Relaxed structures: HfTaNbC3

Films of HfTaNbC3 with (110) faces were cut to different thicknesses. Each has the bulk's composition, and bare surfaces. The in-plane lattice was held at the bulk's, and all atoms relaxed.

The (110) surface of HfTaNbC3 (I4mm), 4.5 Å film, relaxed in PBE (VASP):
12
Lattice="7.1594 -0.0013 0 -1.4345 4.3004 0 0 0 15.2661" pbc="T T F"
C 0.02 0.007 6.492
C 4.309 1.437 6.464
C 1.399 2.856 6.482
Hf 3.574 3.582 6.519
Nb 2.158 0.72 6.628
Ta 6.432 2.146 6.635
Nb 1.44 2.87 8.638
Ta 5.715 4.296 8.632
Hf 4.291 1.431 8.747
C 2.116 0.706 8.784
C -0.697 2.157 8.774
C 3.592 3.587 8.802

The (110) surface of HfTaNbC3 (I4mm), 6.8 Å film, relaxed in PBE (VASP):
18
Lattice="7.1594 -0.0013 0 -1.4345 4.3004 0 0 0 17.5322" pbc="T T F"
C 0.029 0.01 6.485
C 4.314 1.439 6.45
C 1.388 2.852 6.459
Hf 3.576 3.582 6.527
Nb 2.131 0.711 6.674
Ta -0.704 2.155 6.679
C 2.119 0.707 8.766
Hf 4.279 1.427 8.766
C -0.702 2.155 8.766
Nb 1.473 2.881 8.766
C 3.592 3.588 8.766
Ta 5.693 4.288 8.766
Nb 2.131 0.711 10.858
Ta -0.704 2.155 10.853
C 0.029 0.01 11.047
Hf 3.576 3.582 11.005
C 4.314 1.439 11.082
C 1.388 2.852 11.073

The (110) surface of HfTaNbC3 (I4mm), 9.1 Å film, relaxed in PBE (VASP):
24
Lattice="7.1594 -0.0013 0 -1.4345 4.3004 0 0 0 19.7983" pbc="T T F"
C 4.316 1.44 6.448
C 0.031 0.01 6.502
C 1.389 2.853 6.488
Hf 3.58 3.584 6.519
Nb 2.122 0.708 6.667
Ta -0.701 2.156 6.673
C 2.119 0.707 8.725
C -0.704 2.155 8.733
C 3.593 3.588 8.712
Hf 4.28 1.428 8.788
Nb 1.458 2.876 8.837
Ta 5.706 4.293 8.835
Nb 2.176 0.726 10.961
Ta 6.423 2.143 10.963
Hf 3.563 3.578 11.01
C 0.014 0.005 11.065
C 4.311 1.438 11.087
C 1.402 2.857 11.074
Ta 0.016 0.005 13.125
Nb 1.405 2.858 13.131
C 2.106 0.703 13.31
Hf 4.297 1.433 13.279
C -0.686 2.161 13.296
C 3.598 3.59 13.351
